Relaxed structures: ScAgS2

In ScAgS2, every S atom was replaced by Se or Te. Each began in the structure of ScAgS2, and the atoms and the lattice relaxed within its symmetry.

ScAgSe2 (started in C2/m), relaxed in PBEsol (Quantum ESPRESSO) (doubtful: it relaxed to a cell whose proportions differ from the given one's by over 8%):
{"group": "P-3m1", "cell": {"a": 3.848, "c": 6.456}, "sites": [["Ag", "1a", 0, 0, 0], ["Sc", "1b", 0, 0, 0.5], ["Se", "2d", "1/3", "2/3", 0.7376]]}

ScAgSe2 (C2/m), held on the lattice of ScAgS2, relaxed in r2SCAN (VASP):
{"group": "C2/m", "cell": {"a": 6.463, "b": 3.794, "c": 6.531, "beta": 97.97}, "sites": [["Ag", "2b", 0, 0.5, 0], ["Sc", "2d", 0, 0.5, 0.5], ["Se", "4i", 0.1813, 0, 0.7327]]}

ScAgSe2 (C2/m), held on the lattice of ScAgS2, relaxed in PBEsol (Quantum ESPRESSO):
{"group": "C2/m", "cell": {"a": 6.385, "b": 3.743, "c": 6.349, "beta": 96.73}, "sites": [["Ag", "2b", 0, 0.5, 0], ["Sc", "2d", 0, 0.5, 0.5], ["Se", "4i", 0.1761, 0, 0.7382]]}
